Relaxed structures: SiSn

In SiSn, every Si atom was replaced by Ti or Ta. Each began in the structure of SiSn, and the atoms and the lattice relaxed within its symmetry.

TiSn (P63/mmc), relaxed in PBEsol (VASP):
{"group": "P6_3/mmc", "cell": {"a": 4.729, "c": 5.392}, "sites": [["Sn", "2d", "1/3", "2/3", 0.75], ["Ti", "2c", "1/3", "2/3", 0.25]]}

TaSn (P63/mmc), unstable to distortion according to a learned potential, relaxed in PBEsol (VASP):
{"group": "P6_3/mmc", "cell": {"a": 4.763, "c": 5.438}, "sites": [["Sn", "2d", "1/3", "2/3", 0.75], ["Ta", "2c", "1/3", "2/3", 0.25]]}
